NaLiMnTa3O8 (R3m)

This crystal was built from Li2MnNb3O8 (R3m) by replacing Nb by Ta, then replacing 50% of the Li by Na in an ordered pattern.

PBEsol: plane-wave DFT (VASP), gave the structure
PET-OMat-S: machine-learned potential, relaxed for itself
r2SCAN: meta-GGA DFT (VASP), at the PBEsol geometry

Computing times, on virtual CPUs of a shared server
Method | k-points | One run
PBEsol (VASP) | 6×6×6 | 3.6 min on 4 CPUs
r2SCAN (VASP) | 6×6×6 | 6.7 min on 8 CPUs
PET-OMat-S | n/a | under 1 s on 1 CPU
One run is the wall time to compute the 14-atom cell from scratch, at fixed geometry with those k-points, plus any analysis of its bands, orbitals and charges, which differs between methods.

The formation energy's elemental references include antiferromagnetic fcc Mn. The spins were started parallel, and another order may lie lower.

data_NaLiMnTa3O8
_symmetry_space_group_name_H-M 'R3m'
_symmetry_Int_Tables_number 160
_cell_length_a 6.054
_cell_length_b 6.054
_cell_length_c 15.808
_cell_angle_alpha 90
_cell_angle_beta 90
_cell_angle_gamma 120
loop_
_atom_site_label
_atom_site_fract_x
_atom_site_fract_y
_atom_site_fract_z
Na1 0 0 0.8683
Li1 0 0 0.5078
O1 0 0 0.7315
O2 0.0333 0.5167 0.2658
O3 0.1765 0.3531 0.077
O4 0 0 0.2469
Mn1 0 0 0.1214
Ta1 0.1591 0.3183 0.3319

Na has 4 O at 2.16 to 2.17 Å; Li has 6 O at 2.14 to 2.25 Å; Ta has 6 O at 2.01 to 2.14 Å.

Property | Method and value
Band gap (eV) | PBEsol gives 0.10, r2SCAN gives 0.64
Formation energy (eV/atom) | PBEsol gives −2.316
Spin moment per atom (μB) | PBEsol gives 0.15, r2SCAN gives 0.14
Volume per atom (Å³) | PBEsol gives 11.95, PET-OMat-S gives 12.52

The PBEsol gap is so narrow that the bands may be crossed or inverted.

At 0 K, PET-OMat-S finds it unstable against strain. Its PBEsol energy of mixing from Li2MnTa3O8 and Na2MnTa3O8 in the R3m structure is +5 meV/atom.